Relaxed structures: AgC5N6H3

A uniaxial stress strained AgC5N6H3 along [001]. Positive strain is tensile. The atoms and the rest of the lattice relaxed, so that the only stress is the imposed one.

AgC5N6H3 (P21/c), relaxed in r2SCAN (our DFT code) (doubtful: two programs disagree under PBEsol):
{"group": "P2_1/c", "cell": {"a": 3.542, "b": 12.585, "c": 14.5, "beta": 91.02}, "sites": [["Ag", "4e", 0.246, 0.7018, 0.2166], ["C", "4e", 0.2157, 0.6019, 0.8438], ["C", "4e", 0.3501, 0.6808, 0.9096], ["C", "4e", 0.3559, 0.6593, 0.0041], ["C", "4e", 0.4285, 0.1521, 0.0611], ["C", "4e", 0.4286, 0.1728, 0.967], ["H", "4e", 0.265, 0.5831, 0.0301], ["H", "4e", 0.3346, 0.0763, 0.0882], ["H", "4e", 0.3388, 0.1138, 0.9165], ["N", "4e", 0.0142, 0.5324, 0.7186], ["N", "4e", 0.0207, 0.0406, 0.2845], ["N", "4e", 0.1362, 0.623, 0.7549], ["N", "4e", 0.1442, 0.5007, 0.8639], ["N", "4e", 0.46, 0.7245, 0.377], ["N", "4e", 0.4633, 0.7324, 0.0654]]}

AgC5N6H3 (P21/c), relaxed in PBEsol (our DFT code) (doubtful: two programs disagree under PBEsol):
{"group": "P2_1/c", "cell": {"a": 3.659, "b": 12.427, "c": 14.277, "beta": 93.51}, "sites": [["Ag", "4e", 0.2685, 0.7113, 0.2162], ["C", "4e", 0.196, 0.5953, 0.844], ["C", "4e", 0.3344, 0.6593, 0.0064], ["C", "4e", 0.3364, 0.6763, 0.9098], ["C", "4e", 0.4254, 0.1556, 0.0635], ["C", "4e", 0.432, 0.1718, 0.9671], ["H", "4e", 0.2279, 0.5842, 0.0344], ["H", "4e", 0.3205, 0.0807, 0.0925], ["H", "4e", 0.3351, 0.1101, 0.9165], ["N", "4e", 0.0088, 0.5492, 0.2154], ["N", "4e", 0.0101, 0.0232, 0.7841], ["N", "4e", 0.1173, 0.0064, 0.3655], ["N", "4e", 0.1177, 0.615, 0.7524], ["N", "4e", 0.4469, 0.7351, 0.0678], ["N", "4e", 0.4585, 0.7308, 0.3744]]}

AgC5N6H3 (P21/c), relaxed in r2SCAN+rVV10+SOC (our DFT code):
{"group": "P2_1/c", "cell": {"a": 3.393, "b": 12.57, "c": 14.355, "beta": 90.47}, "sites": [["Ag", "4e", 0.2579, 0.701, 0.2171], ["C", "4e", 0.2216, 0.6023, 0.8429], ["C", "4e", 0.3569, 0.6816, 0.9091], ["C", "4e", 0.3657, 0.6594, 0.0043], ["C", "4e", 0.4219, 0.1713, 0.9662], ["C", "4e", 0.4243, 0.1499, 0.0612], ["H", "4e", 0.2767, 0.5824, 0.0305], ["H", "4e", 0.3321, 0.0733, 0.0885], ["H", "4e", 0.3325, 0.1121, 0.9151], ["N", "4e", 0.0151, 0.532, 0.7168], ["N", "4e", 0.0283, 0.0412, 0.2833], ["N", "4e", 0.1359, 0.6233, 0.7534], ["N", "4e", 0.1547, 0.5005, 0.8632], ["N", "4e", 0.4652, 0.7228, 0.3763], ["N", "4e", 0.4743, 0.7327, 0.0663]]}

AgC5N6H3 (P21/c), relaxed in MS0 (VASP):
{"group": "P2_1/c", "cell": {"a": 3.675, "b": 12.405, "c": 14.757, "beta": 90.82}, "sites": [["Ag", "4e", 0.1976, 0.7007, 0.2175], ["C", "4e", 0.2117, 0.6062, 0.8484], ["C", "4e", 0.3443, 0.6847, 0.9137], ["C", "4e", 0.3473, 0.6619, 0.0061], ["C", "4e", 0.4323, 0.1477, 0.0563], ["C", "4e", 0.4343, 0.1697, 0.9642], ["H", "4e", 0.2544, 0.585, 0.0309], ["H", "4e", 0.3369, 0.0714, 0.0823], ["H", "4e", 0.3437, 0.1112, 0.9144], ["N", "4e", 0.0172, 0.5372, 0.7242], ["N", "4e", 0.0188, 0.0371, 0.2886], ["N", "4e", 0.1383, 0.5037, 0.8678], ["N", "4e", 0.139, 0.629, 0.7612], ["N", "4e", 0.455, 0.7345, 0.0673], ["N", "4e", 0.4561, 0.7197, 0.382]]}

AgC5N6H3 (P21/c), relaxed in LDA (CP2K):
{"group": "P2_1/c", "cell": {"a": 3.371, "b": 12.261, "c": 14.112, "beta": 94.3}, "sites": [["Ag", "4e", 0.3079, 0.7127, 0.2162], ["C", "4e", 0.2101, 0.5948, 0.8441], ["C", "4e", 0.3598, 0.6772, 0.91], ["C", "4e", 0.3601, 0.6604, 0.0071], ["C", "4e", 0.3919, 0.1514, 0.0635], ["C", "4e", 0.3991, 0.167, 0.9665], ["H", "4e", 0.2482, 0.5841, 0.0355], ["H", "4e", 0.2814, 0.0755, 0.0936], ["H", "4e", 0.2996, 0.1036, 0.9151], ["N", "4e", 0.0021, 0.0194, 0.7857], ["N", "4e", 0.0175, 0.5516, 0.215], ["N", "4e", 0.1115, 0.0064, 0.3669], ["N", "4e", 0.1401, 0.6123, 0.7508], ["N", "4e", 0.4795, 0.7381, 0.0687], ["N", "4e", 0.4897, 0.729, 0.3743]]}

AgC5N6H3 (P21/c), -1.2% uniaxial strain along [001], relaxed in r2SCAN (our DFT code) (doubtful: two programs disagree under PBEsol):
{"group": "P2_1/c", "cell": {"a": 3.562, "b": 12.659, "c": 14.326, "beta": 92.03}, "sites": [["Ag", "4e", 0.2691, 0.7036, 0.2157], ["C", "4e", 0.2125, 0.5989, 0.8415], ["C", "4e", 0.3501, 0.678, 0.9075], ["C", "4e", 0.3531, 0.6585, 0.0035], ["C", "4e", 0.422, 0.156, 0.0639], ["C", "4e", 0.4251, 0.1747, 0.9684], ["H", "4e", 0.2574, 0.5838, 0.0304], ["H", "4e", 0.3244, 0.0816, 0.0918], ["H", "4e", 0.3345, 0.1154, 0.9177], ["N", "4e", 0.0071, 0.528, 0.7153], ["N", "4e", 0.0136, 0.0435, 0.283], ["N", "4e", 0.1314, 0.6186, 0.751], ["N", "4e", 0.1394, 0.0013, 0.3631], ["N", "4e", 0.4624, 0.732, 0.065], ["N", "4e", 0.4652, 0.7289, 0.374]]}

AgC5N6H3 (P21/c), -1.2% uniaxial strain along [001], relaxed in PBEsol (our DFT code) (doubtful: two programs disagree under PBEsol):
{"group": "P2_1/c", "cell": {"a": 3.676, "b": 12.495, "c": 14.104, "beta": 93.03}, "sites": [["Ag", "4e", 0.276, 0.7092, 0.2173], ["C", "4e", 0.1977, 0.5949, 0.8426], ["C", "4e", 0.3389, 0.6577, 0.0066], ["C", "4e", 0.3389, 0.6752, 0.9089], ["C", "4e", 0.4239, 0.1576, 0.0639], ["C", "4e", 0.43, 0.1743, 0.9665], ["H", "4e", 0.234, 0.5828, 0.0349], ["H", "4e", 0.3198, 0.083, 0.0932], ["H", "4e", 0.3344, 0.113, 0.9152], ["N", "4e", 0.0066, 0.5487, 0.2171], ["N", "4e", 0.0104, 0.0236, 0.7863], ["N", "4e", 0.1169, 0.6148, 0.7503], ["N", "4e", 0.1209, 0.0064, 0.3644], ["N", "4e", 0.4507, 0.7328, 0.0687], ["N", "4e", 0.4592, 0.732, 0.3733]]}

AgC5N6H3 (P21/c), -1.2% uniaxial strain along [001], relaxed in r2SCAN+rVV10+SOC (our DFT code):
{"group": "P2_1/c", "cell": {"a": 3.399, "b": 12.633, "c": 14.207, "beta": 91.05}, "sites": [["Ag", "4e", 0.274, 0.7013, 0.217], ["C", "4e", 0.2216, 0.6006, 0.8412], ["C", "4e", 0.3596, 0.6797, 0.9078], ["C", "4e", 0.3673, 0.6585, 0.0041], ["C", "4e", 0.417, 0.1526, 0.0626], ["C", "4e", 0.4172, 0.1729, 0.9666], ["H", "4e", 0.2752, 0.5824, 0.0309], ["H", "4e", 0.3219, 0.077, 0.0906], ["H", "4e", 0.3281, 0.1135, 0.9152], ["N", "4e", 0.0146, 0.5294, 0.7141], ["N", "4e", 0.0241, 0.0427, 0.282], ["N", "4e", 0.1381, 0.6205, 0.7503], ["N", "4e", 0.1519, 0.0004, 0.3627], ["N", "4e", 0.4721, 0.7257, 0.3744], ["N", "4e", 0.4761, 0.732, 0.0664]]}

AgC5N6H3 (P21/c), -1.2% uniaxial strain along [001], relaxed in LDA (CP2K):
{"group": "P2_1/c", "cell": {"a": 3.36, "b": 12.415, "c": 13.948, "beta": 93.38}, "sites": [["Ag", "4e", 0.2907, 0.7097, 0.2182], ["C", "4e", 0.2093, 0.5952, 0.8427], ["C", "4e", 0.3516, 0.6588, 0.0076], ["C", "4e", 0.3526, 0.6765, 0.9095], ["C", "4e", 0.4097, 0.1531, 0.0627], ["C", "4e", 0.4186, 0.1698, 0.9648], ["H", "4e", 0.2442, 0.5825, 0.036], ["H", "4e", 0.3033, 0.0773, 0.0926], ["H", "4e", 0.3249, 0.1073, 0.9125], ["N", "4e", 0.0016, 0.0212, 0.7881], ["N", "4e", 0.0016, 0.5505, 0.2174], ["N", "4e", 0.1274, 0.0063, 0.3652], ["N", "4e", 0.1296, 0.6138, 0.7492], ["N", "4e", 0.4639, 0.7355, 0.0701], ["N", "4e", 0.477, 0.7297, 0.3741]]}

AgC5N6H3 (P21/c), +1.2% uniaxial strain along [001], relaxed in r2SCAN (our DFT code) (doubtful: two programs disagree under PBEsol):
{"group": "P2_1/c", "cell": {"a": 3.541, "b": 12.482, "c": 14.671, "beta": 93.33}, "sites": [["Ag", "4e", 0.2559, 0.7089, 0.2133], ["C", "4e", 0.2098, 0.5992, 0.8447], ["C", "4e", 0.3465, 0.6616, 0.0035], ["C", "4e", 0.3477, 0.68, 0.9096], ["C", "4e", 0.4189, 0.152, 0.0628], ["C", "4e", 0.4247, 0.1697, 0.9693], ["H", "4e", 0.2466, 0.5865, 0.0299], ["H", "4e", 0.3182, 0.0772, 0.0903], ["H", "4e", 0.3312, 0.1092, 0.9199], ["N", "4e", 0.0055, 0.0452, 0.2872], ["N", "4e", 0.0065, 0.5261, 0.7203], ["N", "4e", 0.1299, 0.0017, 0.3661], ["N", "4e", 0.1349, 0.6179, 0.7555], ["N", "4e", 0.4575, 0.7367, 0.0637], ["N", "4e", 0.4677, 0.7266, 0.3764]]}

AgC5N6H3 (P21/c), +1.2% uniaxial strain along [001], relaxed in PBEsol (VASP) (doubtful: two programs disagree under PBEsol):
{"group": "P2_1/c", "cell": {"a": 3.606, "b": 12.356, "c": 14.417, "beta": 94.03}, "sites": [["Ag", "4e", 0.2647, 0.713, 0.2154], ["C", "4e", 0.1974, 0.5958, 0.8453], ["C", "4e", 0.3344, 0.6609, 0.0066], ["C", "4e", 0.3379, 0.6776, 0.9108], ["C", "4e", 0.4215, 0.153, 0.0626], ["C", "4e", 0.4293, 0.1689, 0.967], ["H", "4e", 0.2262, 0.5854, 0.0343], ["H", "4e", 0.3152, 0.0777, 0.0913], ["H", "4e", 0.3312, 0.1067, 0.9167], ["N", "4e", 0.0086, 0.0227, 0.7825], ["N", "4e", 0.0107, 0.5499, 0.2141], ["N", "4e", 0.1151, 0.0063, 0.3666], ["N", "4e", 0.1213, 0.6152, 0.7541], ["N", "4e", 0.4481, 0.7375, 0.0676], ["N", "4e", 0.4624, 0.7291, 0.3758]]}

AgC5N6H3 (P21/c), +1.2% uniaxial strain along [001], relaxed in r2SCAN+rVV10+SOC (our DFT code):
{"group": "P2_1/c", "cell": {"a": 3.392, "b": 12.432, "c": 14.546, "beta": 92.84}, "sites": [["Ag", "4e", 0.2718, 0.7069, 0.214], ["C", "4e", 0.2215, 0.6003, 0.8442], ["C", "4e", 0.3614, 0.6817, 0.9094], ["C", "4e", 0.3639, 0.6621, 0.0039], ["C", "4e", 0.4078, 0.1485, 0.0623], ["C", "4e", 0.4113, 0.1673, 0.9681], ["H", "4e", 0.267, 0.5855, 0.0303], ["H", "4e", 0.3088, 0.0725, 0.09], ["H", "4e", 0.3188, 0.1064, 0.9179], ["N", "4e", 0.013, 0.045, 0.2864], ["N", "4e", 0.0141, 0.5265, 0.7189], ["N", "4e", 0.1397, 0.0012, 0.3659], ["N", "4e", 0.1444, 0.6189, 0.7543], ["N", "4e", 0.4766, 0.7374, 0.0648], ["N", "4e", 0.4797, 0.7236, 0.3762]]}

AgC5N6H3 (P21/c), +1.2% uniaxial strain along [001], relaxed in MS0 (VASP):
{"group": "P2_1/c", "cell": {"a": 3.669, "b": 12.301, "c": 14.972, "beta": 92.53}, "sites": [["Ag", "4e", 0.1957, 0.7053, 0.2165], ["C", "4e", 0.2126, 0.6047, 0.8501], ["C", "4e", 0.3392, 0.6638, 0.0063], ["C", "4e", 0.3461, 0.6846, 0.9149], ["C", "4e", 0.421, 0.1472, 0.0554], ["C", "4e", 0.432, 0.1672, 0.9644], ["H", "4e", 0.2382, 0.5875, 0.0308], ["H", "4e", 0.3182, 0.0714, 0.0809], ["H", "4e", 0.3407, 0.1077, 0.9151], ["N", "4e", 0.013, 0.0399, 0.2912], ["N", "4e", 0.0219, 0.5332, 0.7266], ["N", "4e", 0.1298, 0.5025, 0.87], ["N", "4e", 0.1484, 0.6259, 0.763], ["N", "4e", 0.4475, 0.7377, 0.0668], ["N", "4e", 0.4676, 0.7205, 0.3836]]}

AgC5N6H3 (P21/c), +1.2% uniaxial strain along [001], relaxed in LDA (CP2K):
{"group": "P2_1/c", "cell": {"a": 3.366, "b": 12.17, "c": 14.287, "beta": 94.74}, "sites": [["Ag", "4e", 0.3035, 0.7158, 0.2142], ["C", "4e", 0.2084, 0.5946, 0.8452], ["C", "4e", 0.3565, 0.6621, 0.0064], ["C", "4e", 0.358, 0.678, 0.9102], ["C", "4e", 0.3916, 0.1495, 0.0642], ["C", "4e", 0.3989, 0.1644, 0.9682], ["H", "4e", 0.2425, 0.5856, 0.0347], ["H", "4e", 0.2803, 0.0735, 0.0942], ["H", "4e", 0.2971, 0.1004, 0.9175], ["N", "4e", 0.0045, 0.0182, 0.7833], ["N", "4e", 0.0209, 0.553, 0.2132], ["N", "4e", 0.109, 0.0072, 0.3678], ["N", "4e", 0.1386, 0.6118, 0.7529], ["N", "4e", 0.4773, 0.7406, 0.0671], ["N", "4e", 0.4899, 0.7281, 0.3746]]}

AgC5N6H3 (P21/c), +2.4% uniaxial strain along [001], relaxed in r2SCAN (our DFT code) (doubtful: two programs disagree under PBEsol):
{"group": "P2_1/c", "cell": {"a": 3.537, "b": 12.404, "c": 14.845, "beta": 93.74}, "sites": [["Ag", "4e", 0.2463, 0.7104, 0.2125], ["C", "4e", 0.21, 0.5999, 0.8464], ["C", "4e", 0.3441, 0.6631, 0.0036], ["C", "4e", 0.3478, 0.6814, 0.9107], ["C", "4e", 0.4166, 0.1501, 0.0616], ["C", "4e", 0.4242, 0.1675, 0.9692], ["H", "4e", 0.2423, 0.5876, 0.0295], ["H", "4e", 0.3139, 0.075, 0.0886], ["H", "4e", 0.3299, 0.1068, 0.9201], ["N", "4e", 0.0033, 0.0451, 0.2892], ["N", "4e", 0.0091, 0.5261, 0.7228], ["N", "4e", 0.1262, 0.0012, 0.3674], ["N", "4e", 0.1389, 0.6184, 0.7578], ["N", "4e", 0.4559, 0.7385, 0.0633], ["N", "4e", 0.4695, 0.725, 0.3781]]}

AgC5N6H3 (P21/c), +2.4% uniaxial strain along [001], relaxed in PBEsol (our DFT code) (doubtful: two programs disagree under PBEsol):
{"group": "P2_1/c", "cell": {"a": 3.636, "b": 12.283, "c": 14.618, "beta": 94.27}, "sites": [["Ag", "4e", 0.251, 0.7142, 0.2144], ["C", "4e", 0.1952, 0.5968, 0.8469], ["C", "4e", 0.3289, 0.6622, 0.0063], ["C", "4e", 0.3348, 0.679, 0.9118], ["C", "4e", 0.4231, 0.1515, 0.0614], ["C", "4e", 0.4321, 0.1676, 0.9673], ["H", "4e", 0.2193, 0.5866, 0.0334], ["H", "4e", 0.3155, 0.0761, 0.0895], ["H", "4e", 0.3333, 0.1053, 0.9175], ["N", "4e", 0.0066, 0.0233, 0.7794], ["N", "4e", 0.013, 0.5491, 0.212], ["N", "4e", 0.1104, 0.0055, 0.3677], ["N", "4e", 0.1237, 0.6159, 0.7568], ["N", "4e", 0.4426, 0.7389, 0.0667], ["N", "4e", 0.4608, 0.7277, 0.3776]]}

AgC5N6H3 (P21/c), +2.4% uniaxial strain along [001], relaxed in r2SCAN+rVV10+SOC (our DFT code):
{"group": "P2_1/c", "cell": {"a": 3.393, "b": 12.307, "c": 14.717, "beta": 93.18}, "sites": [["Ag", "4e", 0.283, 0.7073, 0.2131], ["C", "4e", 0.2245, 0.6012, 0.8456], ["C", "4e", 0.3677, 0.683, 0.9103], ["C", "4e", 0.3724, 0.6628, 0.0037], ["C", "4e", 0.3962, 0.1462, 0.0614], ["C", "4e", 0.3981, 0.1653, 0.9683], ["H", "4e", 0.2746, 0.5856, 0.0296], ["H", "4e", 0.2955, 0.0696, 0.0885], ["H", "4e", 0.3028, 0.1042, 0.9184], ["N", "4e", 0.0045, 0.0444, 0.2883], ["N", "4e", 0.0206, 0.5268, 0.721], ["N", "4e", 0.1287, 0.0001, 0.3672], ["N", "4e", 0.1586, 0.6194, 0.7562], ["N", "4e", 0.488, 0.7216, 0.3777], ["N", "4e", 0.4883, 0.7385, 0.0642]]}

AgC5N6H3 (P21/c), +2.4% uniaxial strain along [001], relaxed in MS0 (VASP):
{"group": "P2_1/c", "cell": {"a": 3.668, "b": 12.227, "c": 15.148, "beta": 92.79}, "sites": [["Ag", "4e", 0.1954, 0.7062, 0.2153], ["C", "4e", 0.2135, 0.6054, 0.8508], ["C", "4e", 0.3353, 0.665, 0.0054], ["C", "4e", 0.3464, 0.6858, 0.9151], ["C", "4e", 0.4164, 0.1458, 0.055], ["C", "4e", 0.4314, 0.1656, 0.9651], ["H", "4e", 0.2311, 0.5886, 0.0295], ["H", "4e", 0.3104, 0.0698, 0.08], ["H", "4e", 0.3396, 0.1059, 0.9162], ["N", "4e", 0.0101, 0.0398, 0.2926], ["N", "4e", 0.0269, 0.5329, 0.7282], ["N", "4e", 0.1244, 0.5032, 0.8706], ["N", "4e", 0.1559, 0.6259, 0.7642], ["N", "4e", 0.4436, 0.7392, 0.0655], ["N", "4e", 0.4721, 0.7193, 0.3845]]}

AgC5N6H3 (P21/c), +2.4% uniaxial strain along [001], relaxed in LDA (CP2K):
{"group": "P2_1/c", "cell": {"a": 3.36, "b": 12.074, "c": 14.459, "beta": 95.37}, "sites": [["Ag", "4e", 0.302, 0.7183, 0.2127], ["C", "4e", 0.209, 0.5946, 0.8465], ["C", "4e", 0.3556, 0.6636, 0.0061], ["C", "4e", 0.3589, 0.679, 0.9109], ["C", "4e", 0.3886, 0.1474, 0.064], ["C", "4e", 0.3967, 0.1617, 0.969], ["H", "4e", 0.2399, 0.5869, 0.0341], ["H", "4e", 0.276, 0.0712, 0.0938], ["H", "4e", 0.2937, 0.0971, 0.9189], ["N", "4e", 0.0015, 0.0167, 0.781], ["N", "4e", 0.0237, 0.5541, 0.2115], ["N", "4e", 0.1042, 0.0074, 0.3689], ["N", "4e", 0.1443, 0.6109, 0.7548], ["N", "4e", 0.4776, 0.743, 0.0661], ["N", "4e", 0.4926, 0.7269, 0.3756]]}

AgC5N6H3 (P21/c), +2.4% uniaxial strain along [001], other dimensions held, relaxed in r2SCAN (our DFT code) (doubtful: two programs disagree under PBEsol):
{"group": "P2_1/c", "cell": {"a": 3.544, "b": 12.571, "c": 14.852, "beta": 91.4}, "sites": [["Ag", "4e", 0.2041, 0.704, 0.2167], ["C", "4e", 0.2087, 0.6036, 0.8465], ["C", "4e", 0.3346, 0.661, 0.0042], ["C", "4e", 0.3369, 0.6825, 0.9119], ["C", "4e", 0.4432, 0.1506, 0.0582], ["C", "4e", 0.4495, 0.1714, 0.9663], ["H", "4e", 0.2405, 0.5848, 0.0292], ["H", "4e", 0.347, 0.0748, 0.0841], ["H", "4e", 0.361, 0.1126, 0.9166], ["N", "4e", 0.0125, 0.5341, 0.7231], ["N", "4e", 0.0234, 0.0394, 0.287], ["N", "4e", 0.1286, 0.6251, 0.7597], ["N", "4e", 0.1438, 0.5016, 0.8651], ["N", "4e", 0.4379, 0.7341, 0.0648], ["N", "4e", 0.4488, 0.7228, 0.3807]]}

AgC5N6H3 (P21/c), +2.4% uniaxial strain along [001], other dimensions held, relaxed in PBEsol (our DFT code) (doubtful: two programs disagree under PBEsol):
{"group": "P2_1/c", "cell": {"a": 3.657, "b": 12.432, "c": 14.618, "beta": 93.51}, "sites": [["Ag", "4e", 0.233, 0.7116, 0.2162], ["C", "4e", 0.1887, 0.5979, 0.8465], ["C", "4e", 0.3157, 0.6612, 0.0063], ["C", "4e", 0.3234, 0.6787, 0.9119], ["C", "4e", 0.4394, 0.1538, 0.0606], ["C", "4e", 0.4489, 0.1707, 0.9665], ["H", "4e", 0.2071, 0.5861, 0.0331], ["H", "4e", 0.3337, 0.0787, 0.0882], ["H", "4e", 0.3516, 0.1097, 0.9165], ["N", "4e", 0.0075, 0.5466, 0.2134], ["N", "4e", 0.0091, 0.0265, 0.7799], ["N", "4e", 0.1136, 0.6182, 0.757], ["N", "4e", 0.1136, 0.0043, 0.3663], ["N", "4e", 0.4265, 0.7364, 0.067], ["N", "4e", 0.4464, 0.7283, 0.3781]]}

AgC5N6H3 (P21/c), +2.4% uniaxial strain along [001], other dimensions held, relaxed in r2SCAN+rVV10+SOC (our DFT code):
{"group": "P2_1/c", "cell": {"a": 3.395, "b": 12.526, "c": 14.726, "beta": 91.13}, "sites": [["Ag", "4e", 0.2272, 0.7035, 0.2162], ["C", "4e", 0.2177, 0.6037, 0.8458], ["C", "4e", 0.349, 0.6834, 0.9113], ["C", "4e", 0.3516, 0.6615, 0.0043], ["C", "4e", 0.431, 0.148, 0.059], ["C", "4e", 0.4331, 0.1691, 0.9663], ["H", "4e", 0.2595, 0.5844, 0.0296], ["H", "4e", 0.336, 0.0713, 0.0854], ["H", "4e", 0.3432, 0.1098, 0.9162], ["N", "4e", 0.0181, 0.5329, 0.7216], ["N", "4e", 0.0277, 0.0404, 0.2865], ["N", "4e", 0.137, 0.6245, 0.758], ["N", "4e", 0.1502, 0.5015, 0.8652], ["N", "4e", 0.4581, 0.7351, 0.0652], ["N", "4e", 0.4597, 0.721, 0.3795]]}

AgC5N6H3 (P21/c), +2.4% uniaxial strain along [001], other dimensions held, relaxed in MS0 (VASP):
{"group": "P2_1/c", "cell": {"a": 3.668, "b": 12.393, "c": 15.157, "beta": 91.11}, "sites": [["Ag", "4e", 0.1452, 0.6916, 0.2264], ["C", "4e", 0.2015, 0.6149, 0.8547], ["C", "4e", 0.3247, 0.6634, 0.0109], ["C", "4e", 0.3281, 0.6906, 0.9217], ["C", "4e", 0.4483, 0.1438, 0.0427], ["C", "4e", 0.4548, 0.1701, 0.9538], ["H", "4e", 0.2289, 0.5856, 0.0323], ["H", "4e", 0.3505, 0.0662, 0.0648], ["H", "4e", 0.3644, 0.1141, 0.9031], ["N", "4e", 0.0133, 0.5511, 0.7307], ["N", "4e", 0.022, 0.0265, 0.2905], ["N", "4e", 0.1265, 0.6418, 0.7705], ["N", "4e", 0.138, 0.5108, 0.8694], ["N", "4e", 0.4301, 0.733, 0.0734], ["N", "4e", 0.442, 0.7124, 0.3944]]}

AgC5N6H3 (P21/c), +2.4% uniaxial strain along [001], other dimensions held, relaxed in LDA (CP2K):
{"group": "P2_1/c", "cell": {"a": 3.371, "b": 12.274, "c": 14.46, "beta": 94.77}, "sites": [["Ag", "4e", 0.2778, 0.7154, 0.2146], ["C", "4e", 0.2003, 0.5959, 0.8462], ["C", "4e", 0.3389, 0.6625, 0.0063], ["C", "4e", 0.3434, 0.6788, 0.9112], ["C", "4e", 0.4113, 0.15, 0.0625], ["C", "4e", 0.4198, 0.1654, 0.9676], ["H", "4e", 0.2263, 0.5864, 0.034], ["H", "4e", 0.3016, 0.0742, 0.0915], ["H", "4e", 0.3189, 0.1021, 0.9172], ["N", "4e", 0.0047, 0.0203, 0.7816], ["N", "4e", 0.0162, 0.5512, 0.2129], ["N", "4e", 0.1088, 0.0059, 0.3676], ["N", "4e", 0.1307, 0.6136, 0.7549], ["N", "4e", 0.456, 0.7402, 0.0668], ["N", "4e", 0.4724, 0.7276, 0.3765]]}
